Relaxed structures: Sn2PbSi

Biaxial strain was applied to Sn2PbSi in the (001) plane. Positive strain is tensile. Indices refer to the conventional cell of the ordered crystal (Pmm2). On the tetragonal axes of the simpler crystal in which Pb and Sn aren't told apart, (001) is of the type {001}. The atoms and the rest of the lattice relaxed, so that the only stress is the imposed one.

Sn2PbSi (Pmm2), -1.5% biaxial strain in the (001) plane, relaxed in PBE (ABINIT):
{"group": "Pmm2", "cell": {"a": 4.453, "b": 4.519, "c": 6.634}, "sites": [["Pb", "1c", 0.5, 0, 0.2734], ["Si", "1d", 0.5, 0.5, 0.5064], ["Sn", "1a", 0, 0, 0.9906], ["Sn", "1b", 0, 0.5, 0.7295]]}

Sn2PbSi (Pmm2), -0.75% biaxial strain in the (001) plane, relaxed in PBE (ABINIT):
{"group": "Pmm2", "cell": {"a": 4.487, "b": 4.553, "c": 6.584}, "sites": [["Pb", "1c", 0.5, 0, 0.2734], ["Si", "1d", 0.5, 0.5, 0.5063], ["Sn", "1a", 0, 0, 0.9907], ["Sn", "1b", 0, 0.5, 0.7296]]}

Sn2PbSi (Pmm2), +0.75% biaxial strain in the (001) plane, relaxed in PBE (ABINIT):
{"group": "Pmm2", "cell": {"a": 4.554, "b": 4.622, "c": 6.486}, "sites": [["Pb", "1c", 0.5, 0, 0.2733], ["Si", "1d", 0.5, 0.5, 0.5063], ["Sn", "1a", 0, 0, 0.9908], ["Sn", "1b", 0, 0.5, 0.7297]]}

Sn2PbSi (Pmm2), +1.5% biaxial strain in the (001) plane, relaxed in PBE (ABINIT):
{"group": "Pmm2", "cell": {"a": 4.588, "b": 4.656, "c": 6.439}, "sites": [["Pb", "1c", 0.5, 0, 0.2733], ["Si", "1d", 0.5, 0.5, 0.5062], ["Sn", "1a", 0, 0, 0.9908], ["Sn", "1b", 0, 0.5, 0.7297]]}

Sn2PbSi (Pmm2), +1.5% biaxial strain in the (001) plane, other dimensions held, relaxed in PBE (ABINIT):
{"group": "Pmm2", "cell": {"a": 4.588, "b": 4.656, "c": 6.535}, "sites": [["Pb", "1c", 0.5, 0, 0.2731], ["Si", "1d", 0.5, 0.5, 0.5064], ["Sn", "1a", 0, 0, 0.9906], ["Sn", "1b", 0, 0.5, 0.7298]]}
